Crystal record: SrPt4Sn (F-43m)

SrPt4Sn was derived from CaAu4Sn (F-43m) by replacing Ca by Sr, then replacing Au by Pt.

Method
Structure relaxed by PBEsol in the program VASP. Also run on that structure: the hybrid HSE06 (VASP). Relaxed separately: the machine-learned potential PET-OMAD-S and r2SCAN (VASP).

Computing times, on virtual CPUs of a shared AMD EPYC server
Method | k-points | One run
PBEsol (VASP) | 9×9×9 | 53 s on 1 CPU
r2SCAN (VASP) | 9×9×9 | 2.8 min on 2 CPUs
HSE06 (VASP) | 8×8×8 | 31 min on 16 CPUs
PET-OMAD-S | n/a | under 1 s on 1 CPU
One run is the wall time to compute the 6-atom cell from scratch, at fixed geometry with those k-points, plus any analysis of its bands, orbitals and charges, which differs between methods. HSE06 (VASP) takes its exact exchange from every second k-point along each axis.

A machine-learned potential finds that this structure, once disturbed, distorts and gains at least 10 meV per atom. HSE06 tends to make a metal's bands too wide and its moments too large, so a GGA is often nearer to measurement. The density of states is a broadened average over interpolated bands, and can be 20% or more from the value at the Fermi level itself.

Properties
Property | PBEsol | HSE06 | PET-OMAD-S | r2SCAN
Formation energy (eV/atom) | −0.565 | n/a | −0.569 | −0.593
Volume per atom (Å³) | 18.62 | n/a | 18.57 | 19.07
Bulk modulus (GPa) | 158 | n/a | 145 | n/a
Density of states at E_F (states/eV per atom) | 0.58 | 0.45 | n/a | 0.55
Shear modulus (GPa) | 25 | n/a | 11 | n/a
Debye temperature from elasticity (K) | 165 | n/a | 112 | n/a
Highest phonon at Γ (cm⁻¹) | 219 | n/a | 217 | 211

It has no band gap in PBEsol, and the states at the Fermi level are mainly Pt d. It has none in HSE06 either.

Stability
At 0 K, PBEsol finds no imaginary vibration at the zone centre, though BEEF-vdW in the program VASP finds it unstable against strain.

Structure
The crystal is cubic (F-43m). Its primitive cell in extended XYZ format, in Å:
6
Lattice="0 3.8225 3.8225 3.8225 0 3.8225 3.8225 3.8225 0" pbc="T T T"
Sr 0 0 0
Sn 5.734 5.734 5.734
Pt 4.775 2.87 4.775
Pt 4.775 4.775 2.87
Pt 2.87 2.87 2.87
Pt 2.87 4.775 4.775